Relaxed structures: ScNbC2

Films of ScNbC2 with (11-20) faces were cut to different thicknesses. Each has the bulk's composition, and bare surfaces. Indices refer to the conventional cell of the ordered crystal (R-3m). On the cubic axes of the simpler crystal in which Sc and Nb aren't told apart, (11-20) is of the type {110}. The in-plane lattice was held at the bulk's, and all atoms relaxed.

The (11-20) surface of ScNbC2 (R-3m), 6.4 Å film, relaxed in PBEsol (VASP):
16
Lattice="5.5709 0 0 -1.81 5.1936 0 0 0 17.7631" pbc="T T F"
Sc -0.905 2.597 6.528
C 1.094 1.261 6.573
C 2.667 3.932 6.573
Nb 2.785 0 6.737
Nb 1.88 2.597 7.916
C 3.683 1.285 8.011
C 0.078 3.909 8.011
Sc 0 0 8.06
Sc -0.905 2.597 9.703
Nb 2.785 0 9.847
C 0.983 1.312 9.752
C 2.778 3.881 9.752
Nb 1.88 2.597 11.026
Sc 0 0 11.235
C 3.572 1.336 11.19
C 0.189 3.858 11.19
